Monoclinic Mn3FeNi3O8 from first principles

The starting structure is that of Mg3Ni3MnO8 (R-3m), with Mn replaced by Fe, and Mg replaced by Mn.

Method
VASP relaxed the atoms and the lattice in PBE+U, with PBE PAW potentials (O, Mn_pv, Fe_pv, Ni_pv), a 520 eV cutoff, Gaussian smearing of 0.05 eV, U = 3.9 eV on Mn d, U = 5.3 eV on Fe d, U = 6.2 eV on Ni d and 5×5×5 k-points along the computed cell's own vectors. r2SCAN was run once at that geometry, with no U, from the same starting spins. The spins are collinear and spin–orbit coupling is left out, so no moment has an orbital part. An atom's moment is the part within a sphere round it, so the atoms' moments needn't add up to the cell's. In a test, such moments on V to Ni lay typically 0.2 to 0.4 μB from measured ordered moments. In a test, a search of spin orders like the one below ended with antiparallel spins for three in four known antiferromagnets, and with parallel ones for seven in eight ferromagnets.

Computing times, on virtual CPUs of a shared Intel Xeon server
Method | k-points | Work | Runs | Total CPU time
PBE+U (VASP) | 5×5×5 | 1 cell of 15 atoms, relaxed | 22 | 7.4 h
r2SCAN (VASP) | 5×5×5 | 1 cell of 15 atoms, fixed geometry | 1 | 53 min
A total includes any relaxation, mostly from another method's geometry, and further runs for band edges, spin states, other properties or references, whose cells and meshes can differ.

In a metal, r2SCAN tends to overstate moments. The PBE+U formation energy is against the pure elements, each relaxed by the same method but with no U on Mn, Fe or Ni. It includes the fitted corrections of Wang et al. (2021) that the Materials Project uses: −0.687 eV for each O, −1.668 eV for each Mn, −2.256 eV for each Fe and −2.541 eV for each Ni. In a test on known compounds, such values lay typically 0.05 eV per atom from measured enthalpies, and over 0.18 in one case of ten. It doesn't show whether the crystal is stable against other compounds.

Results
Property | Method and value
Net spin moment of the 15-atom cell | PBE+U gives 1.39 μB, r2SCAN gives 1.46 μB
Formation energy | PBE+U gives −1.570 eV/atom
Volume | PBE+U gives 10.65 Å³ per atom

In PBE+U the state given has antiparallel spins that don't cancel, and no gap or one of under 0.1 eV. Its spins started with sizes of 5 μB on Mn, 5 μB on Fe and 3 μB on Ni. The crystal was first relaxed from a start with parallel spins, and two other patterns of signs were then tried at that geometry. The lower lay 9 meV per atom of Fe, Mn or Ni below the first state, so it was relaxed in its turn and is the one given. The first had parallel spins, with a net moment of 25.00 μB for this cell. So small a difference leaves the true order open. The relaxation kept the symmetry of the atoms and their starting spins. Any distortions of under 0.02 Å were then averaged out. The crystal started in the space group R-3m and ended in C2/m. That change may belong to this one state at 0 K, and need not be seen in a sample.

Structure
The crystal is monoclinic (C2/m). Its 15-atom cell in JSON:
{"lattice_angstrom": [[3.0307, 1.8279, 4.9145], [-3.0514, 1.7617, 4.9514], [-0.0677, -3.5386, 4.9145]], "species": ["O", "O", "O", "O", "O", "O", "O", "O", "Mn", "Mn", "Mn", "Fe", "Ni", "Ni", "Ni"], "fractional": [[0.7535, 0.76, 0.7535], [0.2465, 0.24, 0.2465], [0.7707, 0.7608, 0.2302], [0.2302, 0.7608, 0.7707], [0.7622, 0.2345, 0.7622], [0.2293, 0.2392, 0.7698], [0.7698, 0.2392, 0.2293], [0.2378, 0.7655, 0.2378], [0.5, 0.5, 0.0], [0.0, 0.5, 0.5], [0.5, 0.0, 0.5], [0.0, 0.0, 0.0], [0.0, 0.0, 0.5], [0.5, 0.0, 0.0], [0.0, 0.5, 0.0]]}

Spin moments in μB, in the same order of atoms:
PBE+U: 0.06 0.06 −0.13 −0.13 −0.06 −0.13 −0.13 −0.06 4.45 4.45 −4.55 −4.26 1.78 1.78 −1.79
r2SCAN: 0.10 0.10 −0.14 −0.14 0.00 −0.14 −0.14 0.00 4.34 4.34 −4.43 −4.09 1.66 1.66 −1.67